Relaxed structures: Ba2CuO3

Biaxial strain was applied to Ba2CuO3 in the (001) plane. Positive strain is tensile. The atoms and the rest of the lattice relaxed, so that the only stress is the imposed one.

Ba2CuO3 (Immm), -1.5% biaxial strain in the (001) plane, relaxed in r2SCAN:
{"group": "Immm", "cell": {"a": 3.744, "b": 4.055, "c": 13.205}, "sites": [["Ba", "4i", 0, 0, 0.3546], ["Cu", "2a", 0, 0, 0], ["O", "2d", 0, 0.5, 0], ["O", "4i", 0, 0, 0.1459]]}

Ba2CuO3 (Immm), -1.5% biaxial strain in the (001) plane, relaxed in PBEsol:
{"group": "Immm", "cell": {"a": 3.709, "b": 4.026, "c": 13.055}, "sites": [["Ba", "4i", 0, 0, 0.3544], ["Cu", "2a", 0, 0, 0], ["O", "2d", 0, 0.5, 0], ["O", "4i", 0, 0, 0.1469]]}

Ba2CuO3 (Immm), -1.5% biaxial strain in the (001) plane, relaxed in HSE06:
{"group": "Immm", "cell": {"a": 3.721, "b": 4.073, "c": 13.213}, "sites": [["Ba", "4i", 0, 0, 0.3547], ["Cu", "2a", 0, 0, 0], ["O", "2d", 0, 0.5, 0], ["O", "4i", 0, 0, 0.146]]}

Ba2CuO3 (Immm), -0.75% biaxial strain in the (001) plane, relaxed in r2SCAN:
{"group": "Immm", "cell": {"a": 3.773, "b": 4.086, "c": 13.125}, "sites": [["Ba", "4i", 0, 0, 0.3546], ["Cu", "2a", 0, 0, 0], ["O", "2d", 0, 0.5, 0], ["O", "4i", 0, 0, 0.1463]]}

Ba2CuO3 (Immm), -0.75% biaxial strain in the (001) plane, relaxed in PBEsol:
{"group": "Immm", "cell": {"a": 3.737, "b": 4.057, "c": 12.978}, "sites": [["Ba", "4i", 0, 0, 0.3544], ["Cu", "2a", 0, 0, 0], ["O", "2d", 0, 0.5, 0], ["O", "4i", 0, 0, 0.1473]]}

Ba2CuO3 (Immm), -0.75% biaxial strain in the (001) plane, relaxed in HSE06:
{"group": "Immm", "cell": {"a": 3.75, "b": 4.104, "c": 13.127}, "sites": [["Ba", "4i", 0, 0, 0.3547], ["Cu", "2a", 0, 0, 0], ["O", "2d", 0, 0.5, 0], ["O", "4i", 0, 0, 0.1464]]}

Ba2CuO3 (Immm), +0.75% biaxial strain in the (001) plane, relaxed in r2SCAN:
{"group": "Immm", "cell": {"a": 3.83, "b": 4.148, "c": 12.976}, "sites": [["Ba", "4i", 0, 0, 0.3547], ["Cu", "2a", 0, 0, 0], ["O", "2d", 0, 0.5, 0], ["O", "4i", 0, 0, 0.147]]}

Ba2CuO3 (Immm), +0.75% biaxial strain in the (001) plane, relaxed in PBEsol:
{"group": "Immm", "cell": {"a": 3.794, "b": 4.118, "c": 12.832}, "sites": [["Ba", "4i", 0, 0, 0.3545], ["Cu", "2a", 0, 0, 0], ["O", "2d", 0, 0.5, 0], ["O", "4i", 0, 0, 0.148]]}

Ba2CuO3 (Immm), +0.75% biaxial strain in the (001) plane, relaxed in HSE06:
{"group": "Immm", "cell": {"a": 3.806, "b": 4.166, "c": 12.968}, "sites": [["Ba", "4i", 0, 0, 0.3547], ["Cu", "2a", 0, 0, 0], ["O", "2d", 0, 0.5, 0], ["O", "4i", 0, 0, 0.1472]]}

Ba2CuO3 (Immm), +1.5% biaxial strain in the (001) plane, relaxed in r2SCAN:
{"group": "Immm", "cell": {"a": 3.858, "b": 4.179, "c": 12.906}, "sites": [["Ba", "4i", 0, 0, 0.3548], ["Cu", "2a", 0, 0, 0], ["O", "2d", 0, 0.5, 0], ["O", "4i", 0, 0, 0.1474]]}

Ba2CuO3 (Immm), +1.5% biaxial strain in the (001) plane, relaxed in PBEsol:
{"group": "Immm", "cell": {"a": 3.822, "b": 4.148, "c": 12.763}, "sites": [["Ba", "4i", 0, 0, 0.3546], ["Cu", "2a", 0, 0, 0], ["O", "2d", 0, 0.5, 0], ["O", "4i", 0, 0, 0.1483]]}

Ba2CuO3 (Immm), +1.5% biaxial strain in the (001) plane, relaxed in HSE06:
{"group": "Immm", "cell": {"a": 3.835, "b": 4.197, "c": 12.894}, "sites": [["Ba", "4i", 0, 0, 0.3547], ["Cu", "2a", 0, 0, 0], ["O", "2d", 0, 0.5, 0], ["O", "4i", 0, 0, 0.1476]]}

Ba2CuO3 (Immm), +1.5% biaxial strain in the (001) plane, other dimensions held, relaxed in r2SCAN:
{"group": "Immm", "cell": {"a": 3.858, "b": 4.179, "c": 13.049}, "sites": [["Ba", "4i", 0, 0, 0.3551], ["Cu", "2a", 0, 0, 0], ["O", "2d", 0, 0.5, 0], ["O", "4i", 0, 0, 0.1465]]}

Ba2CuO3 (Immm), +1.5% biaxial strain in the (001) plane, other dimensions held, relaxed in PBEsol:
{"group": "Immm", "cell": {"a": 3.822, "b": 4.148, "c": 12.903}, "sites": [["Ba", "4i", 0, 0, 0.3548], ["Cu", "2a", 0, 0, 0], ["O", "2d", 0, 0.5, 0], ["O", "4i", 0, 0, 0.1475]]}

Ba2CuO3 (Immm), +1.5% biaxial strain in the (001) plane, other dimensions held, relaxed in HSE06:
{"group": "Immm", "cell": {"a": 3.835, "b": 4.197, "c": 13.047}, "sites": [["Ba", "4i", 0, 0, 0.355], ["Cu", "2a", 0, 0, 0], ["O", "2d", 0, 0.5, 0], ["O", "4i", 0, 0, 0.1467]]}
